Relaxed structures: Sc2InN3

In Sc2InN3, a fraction x of the In atoms was replaced by Al. Every composition used one cell of 12 atoms with 2 of these sites, and the atoms and the lattice relaxed.

Sc4AlInN6 (Cm), relaxed in PBEsol (Quantum ESPRESSO):
{"group": "Cm", "cell": {"a": 9.94, "b": 4.451, "c": 6.277, "beta": 108.8}, "sites": [["Al", "2a", 0.3341, 0, 0.169], ["In", "2a", 0.1666, 0.5, 0.8331], ["N", "2a", 0.1708, 0, 0.3306], ["N", "2a", 0.1736, 0, 0.8508], ["N", "2a", 0.3351, 0.5, 0.1728], ["N", "2a", 0.3407, 0.5, 0.6612], ["N", "2a", 0.4872, 0, 0.0104], ["N", "2a", 0.4918, 0, 0.4814], ["Sc", "2a", 0.1672, 0.5, 0.3284], ["Sc", "2a", 0.3347, 0, 0.6659], ["Sc", "2a", 0.4988, 0.5, 0.0019], ["Sc", "2a", 0.4994, 0.5, 0.4946]]}

Sc2AlN3 (C2/m), relaxed in PBEsol (Quantum ESPRESSO):
{"group": "C2/m", "cell": {"a": 9.733, "b": 4.371, "c": 6.151, "beta": 108.62}, "sites": [["Al", "4i", 0.1708, 0.5, 0.8382], ["N", "2b", 0, 0.5, 0], ["N", "2d", 0, 0.5, 0.5], ["N", "4i", 0.1709, 0, 0.3293], ["N", "4i", 0.1727, 0, 0.8457], ["Sc", "2a", 0, 0, 0], ["Sc", "2c", 0, 0, 0.5], ["Sc", "4i", 0.1659, 0.5, 0.3302]]}
